Orthorhombic ScCrO4 from first principles

ScCrO4 was derived from ScCrO4 (Fddd) by relaxing it anew from a structure of space group Cmcm.

r2SCAN: meta-GGA DFT (VASP), gave the structure
MACE-MPA-0: machine-learned potential, relaxed for itself

Computing times, on virtual CPUs of a shared Intel Xeon server
Method | k-points | One run
r2SCAN (VASP) | 7×7×5 | not given
r2SCAN (GPAW) | 7×7×5 | 20 min on 8 CPUs
MS-B86bl (VASP) | 7×7×5 | not given
LAK (VASP) | 7×7×5 | not given
HSE06 (VASP) | 4×4×3 | not given
MACE-MPA-0 | n/a | under 1 s on 1 CPU
One run is the wall time to compute the 12-atom cell from scratch, at fixed geometry with those k-points, plus any analysis of its bands, orbitals and charges, which differs between methods.

r2SCAN tends to overstate a metal's moments. r2SCAN often misses the gap of magnetic compounds like this one. Bulk ScCrO4 (Cmcm) was computed with parallel spins. At its relaxed geometry under PBEsol, one antiparallel start ends about 60 meV per magnetic atom higher, and no other order was tried. That test may not hold for r2SCAN, which finds much larger moments.

Formation energy (eV/atom): r2SCAN gives −2.638
Spin moment per atom (μB): r2SCAN gives 0.17
Volume per atom (Å³): r2SCAN gives 13.00, MACE-MPA-0 gives 13.30
Bulk modulus (GPa): MACE-MPA-0 gives 85

It has no band gap in r2SCAN, and the states at the Fermi level are mainly Cr d and O p. PBEsol+DMFT in the program w2dynamics has no result, as its self-consistent loop didn't settle.

At 0 K, MACE-MPA-0 finds a vibration that is very soft or unstable. In r2SCAN another structure, of space group I41/amd, lies 29 meV/atom lower.

The crystal is orthorhombic (Cmcm). Its primitive cell in fractional coordinates:
a, b, c = 5.059, 5.059, 6.578 Å; α, β, γ = 90°, 90°, 112.09°
O 0.7546 0.2454 0.5443
O 0.2454 0.7546 0.4557
O 0.2454 0.7546 0.0443
O 0.7546 0.2454 0.9557
O 0.2645 0.2162 0.75
O 0.7355 0.7839 0.25
O 0.2162 0.2645 0.25
O 0.7839 0.7355 0.75
Sc 0 0 0.5
Sc 0 0 0
Cr 0.6384 0.3616 0.75
Cr 0.3616 0.6384 0.25